Computed properties of Cs4HfSnI12 (R-3m)

Cs4HfSnI12 was derived from Cs4ZrSnI12 (R-3m; itself made from Cs2SnCl6 by substitution) by replacing Zr by Hf.

How was it computed?
PBE: plane-wave DFT (VASP), gave the structure
HSE06@PBE: hybrid DFT (GPAW), at the PBE geometry
MACE-MPA-0: machine-learned potential, relaxed for itself

Computing times, on virtual CPUs of a shared server
Method | k-points | One run
PBE (VASP) | 3×3×3 | not given
MS2 (VASP) | 3×3×3 | not given
HSE06@PBE (GPAW) | 2×2×2 | 9.9 min on 8 CPUs
MACE-MPA-0 | n/a | under 1 s on 1 CPU
One run is the wall time to compute the 18-atom cell from scratch, at fixed geometry with those k-points, plus any analysis of its bands, orbitals and charges, which differs between methods.

Spin-orbit coupling is left out of the properties listed below, though the crystal holds I. The formation energy's elemental references include the I2 molecule.

Where are the atoms?
The crystal is trigonal (R-3m). Its primitive cell in extended XYZ format, in Å:
18
Lattice="-2.4635 6.9456 -4.2548 2.4635 -6.9456 -4.2548 -12.2418 -6.9485 4.2548" pbc="T T T"
Hf -4.889 -6.947 0
Sn 0 0 0
I -1.191 -1.681 -2.055
I -5.017 -1.655 -4.255
I -1.191 -1.681 -6.455
I -6.19 1.652 -2.229
I 0.083 -5.272 -4.255
I -3.726 -5.293 -2.026
I -6.052 -8.601 -2.026
I -12.325 -1.676 0
I -8.516 -1.655 -2.229
I -11.051 -5.267 -2.2
I -7.225 -5.294 0
I -11.051 -5.267 2.2
Cs -2.445 1.739 -4.255
Cs -4.894 -1.736 0
Cs -7.347 -5.213 -4.255
Cs -9.797 -8.688 0

What does the calculation predict?
Property | Method and value
Band gap (eV) | PBE gives 0.63, HSE06@PBE gives 1.34
Formation energy (eV/atom) | PBE gives −1.225, MACE-MPA-0 gives −1.267
Volume per atom (Å³) | PBE gives 48.29, MACE-MPA-0 gives 48.79
Harmonic-mean electron mass (m_e) | PBE gives 0.443

In PBE the gap is direct; the valence edge is mainly I p; the conduction edge is mainly I p and Sn s.

What is known of its stability?
At 0 K, MACE-MPA-0 finds a vibration that is very soft or unstable.